Relaxed structures: MgY2CrB

In MgY2CrB, a fraction x of the Cr atoms was replaced by Mn. Every composition used one cell of 10 atoms with 2 of these sites, and the atoms and the lattice relaxed.

MgY2CrB (P4/mmm), spin-polarized, relaxed in r2SCAN:
{"group": "P4/mmm", "cell": {"a": 5.202, "c": 4.129}, "sites": [["B", "1d", 0.5, 0.5, 0.5], ["Cr", "1c", 0.5, 0.5, 0], ["Mg", "1a", 0, 0, 0], ["Y", "2e", 0, 0.5, 0.5]]}

MgY2CrB (P4/mmm), spin-polarized, relaxed in PBEsol:
{"group": "P4/mmm", "cell": {"a": 5.11, "c": 4.032}, "sites": [["B", "1d", 0.5, 0.5, 0.5], ["Cr", "1c", 0.5, 0.5, 0], ["Mg", "1a", 0, 0, 0], ["Y", "2e", 0, 0.5, 0.5]]}

MgY2CrB (P4/mmm), spin-polarized, relaxed in HSE06:
{"group": "P4/mmm", "cell": {"a": 5.184, "c": 4.225}, "sites": [["B", "1d", 0.5, 0.5, 0.5], ["Cr", "1c", 0.5, 0.5, 0], ["Mg", "1a", 0, 0, 0], ["Y", "2e", 0, 0.5, 0.5]]}

Mg2Y4MnCrB2 (I4/mmm), spin-polarized, relaxed in PBEsol:
{"group": "I4/mmm", "cell": {"a": 7.218, "c": 8.016}, "sites": [["B", "4e", 0, 0, 0.2463], ["Cr", "2b", 0, 0, 0.5], ["Mg", "4c", 0, 0.5, 0], ["Mn", "2a", 0, 0, 0], ["Y", "8f", 0.25, 0.25, 0.25]]}

Mg2Y4MnCrB2 (I4/mmm), spin-polarized, relaxed in HSE06:
{"group": "I4/mmm", "cell": {"a": 7.342, "c": 8.348}, "sites": [["B", "4e", 0, 0, 0.2506], ["Cr", "2b", 0, 0, 0.5], ["Mg", "4c", 0, 0.5, 0], ["Mn", "2a", 0, 0, 0], ["Y", "8f", 0.25, 0.25, 0.25]]}

MgY2MnB (P4/mmm), spin-polarized, relaxed in r2SCAN:
{"group": "P4/mmm", "cell": {"a": 5.198, "c": 4.083}, "sites": [["B", "1d", 0.5, 0.5, 0.5], ["Mg", "1a", 0, 0, 0], ["Mn", "1c", 0.5, 0.5, 0], ["Y", "2e", 0, 0.5, 0.5]]}

MgY2MnB (P4/mmm), spin-polarized, relaxed in PBEsol:
{"group": "P4/mmm", "cell": {"a": 5.099, "c": 3.956}, "sites": [["B", "1d", 0.5, 0.5, 0.5], ["Mg", "1a", 0, 0, 0], ["Mn", "1c", 0.5, 0.5, 0], ["Y", "2e", 0, 0.5, 0.5]]}

MgY2MnB (P4/mmm), spin-polarized, relaxed in HSE06:
{"group": "P4/mmm", "cell": {"a": 5.195, "c": 4.18}, "sites": [["B", "1d", 0.5, 0.5, 0.5], ["Mg", "1a", 0, 0, 0], ["Mn", "1c", 0.5, 0.5, 0], ["Y", "2e", 0, 0.5, 0.5]]}
